Relaxed structures: YCd2BiO6

One point defect at a time was put into YCd2BiO6: Cd vacancy (site 2 of 2); O interstitial; H interstitial. The perfect cell has 30 atoms. Its lattice was held, and the atoms relaxed.

A neutral Cd vacancy (site 2 of 2) in YCd2BiO6 (R3), 30-atom cell, spin-polarized, relaxed in r2SCAN:
29
Lattice="-5.688 0 0 -2.844 4.9259 0 0 0 -14.8937" pbc="T T T"
Y 0 0 -14.763
Cd -2.844 1.642 -14.138
O -6.445 1.681 -13.45
O -3.921 3.43 -13.45
O -6.698 4.741 -13.45
Bi -5.688 3.284 -12.443
O -4.801 2.047 -10.903
O -7.203 3.134 -10.903
O -5.06 4.67 -10.903
Y -2.844 1.642 -9.875
Cd -5.688 3.284 -9.138
O -3.854 0.208 -8.387
O -1.097 1.484 -8.387
O -3.581 3.234 -8.387
Bi 0 0 -7.351
Cd -2.844 1.642 -6.571
O -4.964 1.465 -6.008
O -7.625 3.567 -6.008
O -4.474 4.821 -6.008
Y -5.688 3.284 -4.951
Cd 0 0 -4.045
O -6.742 1.878 -3.476
O -3.943 3.075 -3.476
O -6.379 4.9 -3.476
Bi -2.844 1.642 -2.407
Cd -5.688 3.284 -1.645
O -1.898 0.282 -1.068
O -4.494 1.503 -1.068
O -2.139 3.141 -1.068

A neutral Cd vacancy (site 2 of 2) in YCd2BiO6 (R3), 30-atom cell, spin-polarized, relaxed in PBEsol:
29
Lattice="-5.6713 0 0 -2.8357 4.9115 0 0 0 -14.8671" pbc="T T T"
Y 0 0 -14.719
Cd -2.836 1.637 -14.091
O -6.418 1.692 -13.469
O -3.927 3.419 -13.469
O -6.668 4.712 -13.469
Bi -5.671 3.274 -12.369
O -4.71 2.055 -10.912
O -7.208 3.052 -10.912
O -5.096 4.716 -10.912
Y -2.836 1.637 -9.89
Cd -5.671 3.274 -9.188
O -3.823 0.196 -8.345
O -1.094 1.503 -8.345
O -3.59 3.213 -8.345
Bi 0 0 -7.331
Cd -2.836 1.637 -6.609
O -4.93 1.454 -5.962
O -7.618 3.542 -5.962
O -4.466 4.827 -5.962
Y -5.671 3.274 -4.942
Cd 0 0 -4.051
O -6.699 1.874 -3.454
O -3.945 3.085 -3.454
O -6.37 4.864 -3.454
Bi -2.836 1.637 -2.407
Cd -5.671 3.274 -1.621
O -1.895 0.278 -1.057
O -4.484 1.502 -1.057
O -2.129 3.132 -1.057

A neutral O interstitial in YCd2BiO6 (R3), 30-atom cell, relaxed in r2SCAN:
31
Lattice="-5.688 0 0 -2.844 4.9259 0 0 0 -14.8937" pbc="T T T"
Cd -3.094 1.685 -14.222
O -5.917 2.101 -13.877
O -3.753 3.547 -13.299
O -6.821 4.788 -13.325
O -1.183 1.198 -13.235
Bi -5.567 3.482 -12.279
Cd -5.584 0.04 -11.544
O -4.728 1.989 -11.027
O -7.202 3.231 -10.95
O -4.849 4.812 -10.852
Y -2.804 1.734 -9.952
Cd -5.658 3.344 -9.032
O -3.875 0.301 -8.465
O -1.073 1.507 -8.426
O -3.511 3.303 -8.448
Bi -5.661 0.049 -7.397
Cd -2.819 1.678 -6.671
O -7.596 3.597 -6.064
O -4.459 4.849 -6.053
O -4.931 1.493 -6.039
Y -5.668 3.306 -5.017
Cd -5.68 0.008 -4.137
O -6.725 1.885 -3.511
O -3.928 3.085 -3.538
O -6.382 4.886 -3.535
Bi -2.848 1.631 -2.494
Cd -5.731 3.262 -1.725
O -4.508 1.473 -1.193
O -1.948 0.25 -1.133
O -2.185 3.109 -1.103
Y -2.908 4.916 -0.014

A neutral O interstitial in YCd2BiO6 (R3), 30-atom cell, relaxed in PBEsol:
31
Lattice="-5.6713 0 0 -2.8357 4.9115 0 0 0 -14.8671" pbc="T T T"
Cd -3.1 1.677 -14.203
O -5.905 2.088 -13.852
O -3.726 3.536 -13.279
O -6.818 4.782 -13.304
O -1.19 1.187 -13.237
Bi -5.546 3.478 -12.254
Cd -5.563 0.043 -11.525
O -4.713 1.976 -10.994
O -7.187 3.223 -10.921
O -4.819 4.807 -10.823
Y -2.799 1.732 -9.929
Cd -5.642 3.333 -9.015
O -3.849 0.3 -8.453
O -1.077 1.513 -8.412
O -3.509 3.283 -8.432
Bi -5.644 0.049 -7.384
Cd -2.809 1.674 -6.659
O -4.906 1.493 -6.021
O -7.572 3.578 -6.046
O -4.452 4.84 -6.033
Y -5.65 3.296 -5.009
Cd -5.664 0.007 -4.131
O -6.69 1.88 -3.511
O -3.922 3.086 -3.538
O -6.372 4.86 -3.532
Bi -2.837 1.626 -2.492
Cd -5.713 3.254 -1.731
O -4.503 1.475 -1.185
O -1.94 0.239 -1.13
O -2.168 3.102 -1.097
Y -2.898 4.898 -0.016

A neutral H interstitial in YCd2BiO6 (R3), 30-atom cell, spin-polarized, relaxed in r2SCAN:
31
Lattice="-5.688 0 0 -2.844 4.9259 0 0 0 -14.8937" pbc="T T T"
Y -5.709 0.105 -14.829
Cd -2.996 1.622 -13.971
O -6.476 1.773 -13.468
O -3.896 3.577 -13.323
O -6.869 4.776 -13.236
Bi -5.695 3.322 -12.289
Cd -2.843 4.91 -11.52
O -4.78 1.919 -10.999
O -7.297 3.178 -10.917
O -4.945 4.764 -10.939
Y -2.851 1.649 -9.933
Cd -5.688 3.282 -9.042
O -3.888 0.232 -8.468
O -1.089 1.436 -8.457
O -3.545 3.253 -8.453
Bi -8.517 4.923 -7.412
Cd -2.819 1.641 -6.684
O -4.925 1.461 -6.075
O -7.584 3.553 -6.088
O -4.455 4.831 -6.067
Y -5.65 3.274 -5.032
Cd -5.628 0.006 -4.19
O -6.546 1.869 -3.47
O -3.9 3.171 -3.529
O -6.378 4.806 -3.504
Bi -2.783 1.577 -2.486
Cd -5.502 3.295 -1.859
O -1.897 0.263 -0.974
O -4.42 1.603 -0.92
O -7.489 3.212 -0.756
H -6.972 2.822 -0.019

A neutral H interstitial in YCd2BiO6 (R3), 30-atom cell, spin-polarized, relaxed in PBEsol:
31
Lattice="-5.6713 0 0 -2.8357 4.9115 0 0 0 -14.8671" pbc="T T T"
Y -5.685 0.097 -14.813
Cd -3.005 1.616 -13.932
O -6.474 1.799 -13.513
O -3.87 3.576 -13.304
O -6.873 4.771 -13.212
Bi -5.681 3.31 -12.277
Cd -2.835 4.881 -11.491
O -4.767 1.896 -10.99
O -7.281 3.159 -10.894
O -4.927 4.755 -10.921
Y -2.849 1.64 -9.911
Cd -5.674 3.268 -9.025
O -3.866 0.227 -8.459
O -1.093 1.438 -8.448
O -3.543 3.232 -8.443
Bi -8.492 4.908 -7.394
Cd -2.808 1.637 -6.669
O -4.902 1.465 -6.056
O -7.554 3.534 -6.069
O -4.447 4.822 -6.044
Y -5.628 3.269 -5.011
Cd -5.602 0.015 -4.172
O -6.511 1.872 -3.455
O -3.882 3.176 -3.515
O -6.353 4.794 -3.498
Bi -2.764 1.587 -2.468
Cd -5.479 3.296 -1.848
O -1.895 0.263 -0.955
O -4.406 1.602 -0.915
O -7.467 3.2 -0.776
H -6.965 2.759 -0.023
